Relaxed structures: Sc6Pd2Ga3Sn

In Sc6Pd2Ga3Sn, every Pd atom was replaced by Ni, Cu or Ag. Each began in the structure of Sc6Pd2Ga3Sn, and the atoms and the lattice relaxed within its symmetry.

Sc6Ni2Ga3Sn (I4mm), relaxed in PBEsol:
{"group": "I4mm", "cell": {"a": 4.463, "c": 21.507}, "sites": [["Ga", "2a", 0, 0, 0.4085], ["Ga", "2a", 0, 0, 0.5873], ["Ga", "2a", 0, 0, 0.9088], ["Ni", "2a", 0, 0, 0.2564], ["Ni", "2a", 0, 0, 0.7534], ["Sc", "4b", 0, 0.5, 0.1816], ["Sc", "4b", 0, 0.5, 0.3239], ["Sc", "4b", 0, 0.5, 0.4937], ["Sn", "2a", 0, 0, 0.0871]]}

Sc6Ni2Ga3Sn (I4mm), relaxed in HSE06:
{"group": "I4mm", "cell": {"a": 4.506, "c": 21.83}, "sites": [["Ga", "2a", 0, 0, 0.4081], ["Ga", "2a", 0, 0, 0.5872], ["Ga", "2a", 0, 0, 0.9094], ["Ni", "2a", 0, 0, 0.2608], ["Ni", "2a", 0, 0, 0.7487], ["Sc", "4b", 0, 0.5, 0.182], ["Sc", "4b", 0, 0.5, 0.3234], ["Sc", "4b", 0, 0.5, 0.4938], ["Sn", "2a", 0, 0, 0.0873]]}

Sc6Cu2Ga3Sn (I4mm), relaxed in PBEsol:
{"group": "I4mm", "cell": {"a": 4.548, "c": 21.186}, "sites": [["Cu", "2a", 0, 0, 0.256], ["Cu", "2a", 0, 0, 0.7546], ["Ga", "2a", 0, 0, 0.4095], ["Ga", "2a", 0, 0, 0.5868], ["Ga", "2a", 0, 0, 0.9092], ["Sc", "4b", 0, 0.5, 0.1772], ["Sc", "4b", 0, 0.5, 0.3278], ["Sc", "4b", 0, 0.5, 0.4939], ["Sn", "2a", 0, 0, 0.0861]]}

Sc6Cu2Ga3Sn (I4mm), relaxed in HSE06:
{"group": "I4mm", "cell": {"a": 4.642, "c": 21.146}, "sites": [["Cu", "2a", 0, 0, 0.2558], ["Cu", "2a", 0, 0, 0.754], ["Ga", "2a", 0, 0, 0.4096], ["Ga", "2a", 0, 0, 0.5867], ["Ga", "2a", 0, 0, 0.9093], ["Sc", "4b", 0, 0.5, 0.1772], ["Sc", "4b", 0, 0.5, 0.3277], ["Sc", "4b", 0, 0.5, 0.4944], ["Sn", "2a", 0, 0, 0.0862]]}

Sc6Ag2Ga3Sn (I4mm), relaxed in PBEsol:
{"group": "I4mm", "cell": {"a": 4.618, "c": 21.59}, "sites": [["Ag", "2a", 0, 0, 0.2548], ["Ag", "2a", 0, 0, 0.7536], ["Ga", "2a", 0, 0, 0.4131], ["Ga", "2a", 0, 0, 0.584], ["Ga", "2a", 0, 0, 0.9125], ["Sc", "4b", 0, 0.5, 0.1695], ["Sc", "4b", 0, 0.5, 0.3353], ["Sc", "4b", 0, 0.5, 0.4947], ["Sn", "2a", 0, 0, 0.0829]]}

Sc6Ag2Ga3Sn (I4mm), relaxed in HSE06:
{"group": "I4mm", "cell": {"a": 4.736, "c": 21.336}, "sites": [["Ag", "2a", 0, 0, 0.2553], ["Ag", "2a", 0, 0, 0.7536], ["Ga", "2a", 0, 0, 0.4128], ["Ga", "2a", 0, 0, 0.584], ["Ga", "2a", 0, 0, 0.9121], ["Sc", "4b", 0, 0.5, 0.1698], ["Sc", "4b", 0, 0.5, 0.3347], ["Sc", "4b", 0, 0.5, 0.495], ["Sn", "2a", 0, 0, 0.0831]]}
